ScBiS2 (C2/c)

The starting structure is a calculated one from the Alexandria database (agm003138821).

How was it computed?
Structure relaxed by PBEsol in our DFT code. Relaxed separately: the hybrid HSE06 (our DFT code) and the machine-learned potential PET-OMAD-S.

Computing times, on virtual CPUs of a shared AMD EPYC server
Method | k-points | One run
PBEsol (our DFT code) | 10×6×10 | 1.7 min on 1 CPU
r2SCAN (our DFT code) | 10×6×10 | 88 s on 1 CPU
r2SCAN-L (VASP) | 10×6×10 | not given
HSE06 (our DFT code) | 8×5×8 | 52 s on 8 CPUs
HSEsol (our DFT code) | 8×5×8 | 58 s on 8 CPUs
PET-OMAD-S | n/a | under 1 s on 1 CPU
One run is the wall time to compute the 8-atom cell from scratch, at fixed geometry with those k-points, plus any analysis of its bands, orbitals and charges, which differs between methods.

PBEsol: This metal's shear constants change too much with the k-mesh or smearing to give. The formation energy's elemental references include the S8 molecule. HSE06 tends to make a metal's bands too wide and its moments too large, so a GGA is often nearer to measurement. The density of states is a broadened average over interpolated bands, and can be 20% or more from the value at the Fermi level itself.

Where are the atoms?
The crystal is monoclinic (C2/c). Its primitive cell in fractional coordinates:
a, b, c = 3.636, 6.294, 8.614 Å; α, β, γ = 96.96°, 102.18°, 90°
S 0.4122 0.3051 0.3292
S 0.5878 0.6949 0.6708
S 0.083 0.1949 0.6708
S 0.917 0.8051 0.3292
Sc 0.5 0 0.5
Sc 0 0.5 0.5
Bi 0.1973 0.25 0
Bi 0.8027 0.75 0

What does the calculation predict?
Property | Method and value
Formation energy (eV/atom) | PBEsol gives −1.292, HSE06 gives −1.389, PET-OMAD-S gives −1.294
Volume per atom (Å³) | PBEsol gives 23.90, HSE06 gives 24.62, PET-OMAD-S gives 23.83
Bulk modulus (GPa) | PBEsol gives 66, PET-OMAD-S gives 63
Density of states within 0.4 eV of E_F (states/eV per atom) | PBEsol gives 0.15, HSE06 gives 0.12

It has no band gap in PBEsol, and the states at the Fermi level are mainly Bi p. It has none in HSE06 or HSEsol either.

What is known of its stability?
At 0 K, PBEsol finds no imaginary vibration at the zone centre, though PET-OMAD-S finds it unstable, with imaginary vibration in a supercell of 32 atoms (down to 41i cm⁻¹).